Relaxed structures: HfZr2Cu

In HfZr2Cu, a fraction x of the Zr atoms was replaced by Ta. Every composition used one cell of 8 atoms with 4 of these sites, and the atoms and the lattice relaxed.

Hf2Zr3TaCu2 (I4mm), relaxed in PBEsol (our DFT code):
{"group": "I4mm", "cell": {"a": 4.386, "c": 15.614}, "sites": [["Cu", "4b", 0, 0.5, 0.2448], ["Hf", "4b", 0, 0.5, 0.0043], ["Ta", "2a", 0, 0, 0.1365], ["Zr", "2a", 0, 0, 0.3607], ["Zr", "2a", 0, 0, 0.642], ["Zr", "2a", 0, 0, 0.8628]]}

Hf2Zr3TaCu2 (I4mm), relaxed in BEEF-vdW (VASP):
{"group": "I4mm", "cell": {"a": 4.453, "c": 15.876}, "sites": [["Cu", "4b", 0, 0.5, 0.2452], ["Hf", "4b", 0, 0.5, 0.004], ["Ta", "2a", 0, 0, 0.1348], ["Zr", "2a", 0, 0, 0.362], ["Zr", "2a", 0, 0, 0.6408], ["Zr", "2a", 0, 0, 0.8639]]}

Hf2Zr3TaCu2 (I4mm), relaxed in r2SCAN+SOC (our DFT code):
{"group": "I4mm", "cell": {"a": 4.43, "c": 15.764}, "sites": [["Cu", "4b", 0, 0.5, 0.244], ["Hf", "4b", 0, 0.5, 0.0048], ["Ta", "2a", 0, 0, 0.1367], ["Zr", "2a", 0, 0, 0.3607], ["Zr", "2a", 0, 0, 0.6421], ["Zr", "2a", 0, 0, 0.863]]}

HfZrTaCu (I4/mmm), relaxed in PBEsol (our DFT code):
{"group": "I4/mmm", "cell": {"a": 4.33, "c": 15.551}, "sites": [["Cu", "4d", 0, 0.5, 0.25], ["Hf", "4c", 0, 0.5, 0], ["Ta", "4e", 0, 0, 0.135], ["Zr", "4e", 0, 0, 0.3574]]}

HfZrTaCu (I4/mmm), relaxed in BEEF-vdW (VASP):
{"group": "I4/mmm", "cell": {"a": 4.413, "c": 15.679}, "sites": [["Cu", "4d", 0, 0.5, 0.25], ["Hf", "4c", 0, 0.5, 0], ["Ta", "4e", 0, 0, 0.1335], ["Zr", "4e", 0, 0, 0.3587]]}

HfZrTaCu (I4/mmm), relaxed in r2SCAN+SOC (our DFT code):
{"group": "I4/mmm", "cell": {"a": 4.387, "c": 15.562}, "sites": [["Cu", "4d", 0, 0.5, 0.25], ["Hf", "4c", 0, 0.5, 0], ["Ta", "4e", 0, 0, 0.1349], ["Zr", "4e", 0, 0, 0.3575]]}

HfZrTaCu (I4/mmm), relaxed in HSE06 (our DFT code):
{"group": "I4/mmm", "cell": {"a": 4.387, "c": 15.762}, "sites": [["Cu", "4d", 0, 0.5, 0.25], ["Hf", "4c", 0, 0.5, 0], ["Ta", "4e", 0, 0, 0.1332], ["Zr", "4e", 0, 0, 0.3583]]}

HfZrTaCu (I4/mmm), relaxed in HISS (our DFT code):
{"group": "I4/mmm", "cell": {"a": 4.418, "c": 15.582}, "sites": [["Cu", "4d", 0, 0.5, 0.25], ["Hf", "4c", 0, 0.5, 0], ["Ta", "4e", 0, 0, 0.1337], ["Zr", "4e", 0, 0, 0.3583]]}

Hf2ZrTa3Cu2 (I4mm), relaxed in PBEsol (our DFT code) (doubtful: it relaxed to a cell whose proportions differ from the given one's by over 8%):
{"group": "I4mm", "cell": {"a": 4.112, "c": 16.591}, "sites": [["Cu", "4b", 0, 0.5, 0.2468], ["Hf", "4b", 0, 0.5, 0.0026], ["Ta", "2a", 0, 0, 0.1401], ["Ta", "2a", 0, 0, 0.3639], ["Ta", "2a", 0, 0, 0.6399], ["Zr", "2a", 0, 0, 0.8574]]}

Hf2ZrTa3Cu2 (I4mm), relaxed in BEEF-vdW (VASP):
{"group": "I4mm", "cell": {"a": 4.306, "c": 15.956}, "sites": [["Cu", "4b", 0, 0.5, 0.2462], ["Hf", "4b", 0, 0.5, 0.0026], ["Ta", "2a", 0, 0, 0.1392], ["Ta", "2a", 0, 0, 0.3662], ["Ta", "2a", 0, 0, 0.6381], ["Zr", "2a", 0, 0, 0.8589]]}

Hf2ZrTa3Cu2 (I4mm), relaxed in r2SCAN+SOC (our DFT code):
{"group": "I4mm", "cell": {"a": 4.307, "c": 15.625}, "sites": [["Cu", "4b", 0, 0.5, 0.2452], ["Hf", "4b", 0, 0.5, 0.0033], ["Ta", "2a", 0, 0, 0.1414], ["Ta", "2a", 0, 0, 0.3643], ["Ta", "2a", 0, 0, 0.6396], ["Zr", "2a", 0, 0, 0.8578]]}

HfTa2Cu (P4/mmm), relaxed in r2SCAN (our DFT code):
{"group": "P4/mmm", "cell": {"a": 2.869, "c": 8.441}, "sites": [["Cu", "1b", 0, 0, 0.5], ["Hf", "1a", 0, 0, 0], ["Ta", "2h", 0.5, 0.5, 0.28]]}

HfTa2Cu (P4/mmm), relaxed in PBEsol (our DFT code):
{"group": "P4/mmm", "cell": {"a": 2.838, "c": 8.429}, "sites": [["Cu", "1b", 0, 0, 0.5], ["Hf", "1a", 0, 0, 0], ["Ta", "2h", 0.5, 0.5, 0.2789]]}

HfTa2Cu (P4/mmm), relaxed in BEEF-vdW (VASP):
{"group": "P4/mmm", "cell": {"a": 2.888, "c": 8.518}, "sites": [["Cu", "1b", 0, 0, 0.5], ["Hf", "1a", 0, 0, 0], ["Ta", "2h", 0.5, 0.5, 0.2768]]}

HfTa2Cu (P4/mmm), relaxed in r2SCAN+SOC (our DFT code):
{"group": "P4/mmm", "cell": {"a": 2.875, "c": 8.402}, "sites": [["Cu", "1b", 0, 0, 0.5], ["Hf", "1a", 0, 0, 0], ["Ta", "2h", 0.5, 0.5, 0.2803]]}

HfTa2Cu (P4/mmm), relaxed in HSE06 (our DFT code):
{"group": "P4/mmm", "cell": {"a": 2.909, "c": 8.34}, "sites": [["Cu", "1b", 0, 0, 0.5], ["Hf", "1a", 0, 0, 0], ["Ta", "2h", 0.5, 0.5, 0.278]]}

HfTa2Cu (P4/mmm), relaxed in HISS (our DFT code):
{"group": "P4/mmm", "cell": {"a": 2.926, "c": 8.235}, "sites": [["Cu", "1b", 0, 0, 0.5], ["Hf", "1a", 0, 0, 0], ["Ta", "2h", 0.5, 0.5, 0.2789]]}
